Computed properties of TaSi4Ge5 (Cm)

TaSi4Ge5 was modelled from SnSi4Ge5 (Cm; itself made from Si by substitution) by replacing Sn by Ta.

How was it computed?
PBEsol: plane-wave DFT (VASP), gave the structure
PET-OMat-S: machine-learned potential, relaxed for itself

Computing times, on virtual CPUs of a shared server
Method | k-points | One run
PBEsol (VASP) | 9×6×9 | 5 min on 12 CPUs
PET-OMat-S | n/a | under 1 s on 1 CPU
One run is the wall time to compute the 10-atom cell from scratch, at fixed geometry with those k-points, plus any analysis of its bands, orbitals and charges, which differs between methods.

A machine-learned potential finds that this structure, once disturbed, distorts and gains at least 7 meV per atom. The density of states is a broadened average over interpolated bands, and can be 20% or more from the value at the Fermi level itself.

What does the calculation predict?
Method | Formation energy (eV/atom) | Volume per atom (Å³) | Bulk modulus (GPa) | Density of states at E_F (states/eV per atom)
PBEsol | 0.309 | 22.14 | n/a | 0.43
PET-OMat-S | 0.292 | 22.93 | 69 | n/a

It has no band gap in PBEsol, and the states at the Fermi level are mainly Ta d. The tight-binding model GFN1-xTB disagrees on the density of states at E_F, giving 0.83 states/eV per atom.

What is known of its stability?
At 0 K, PET-OMat-S finds it unstable, with imaginary vibration in a supercell of 80 atoms (down to 30i cm⁻¹). In PBEsol it is unstable against its elements.

Where are the atoms?
data_TaSi4Ge5
_symmetry_space_group_name_H-M 'Cm'
_symmetry_Int_Tables_number 8
_cell_length_a 20.931
_cell_length_b 3.878
_cell_length_c 5.666
_cell_angle_alpha 90
_cell_angle_beta 105.64
_cell_angle_gamma 90
loop_
_atom_site_label
_atom_site_fract_x
_atom_site_fract_y
_atom_site_fract_z
Si1 0.1027 0 0.8675
Si2 0.1957 0 0.708
Si3 0.6043 0 0.1063
Si4 0.2927 0 0.0346
Ge1 0.698 0 0.4622
Ge2 0.7948 0 0.2881
Ge3 0.5057 0 0.2455
Ge4 0.9002 0 0.6207
Ge5 0.0074 0 0.5127
Ta1 0.3984 0 0.9045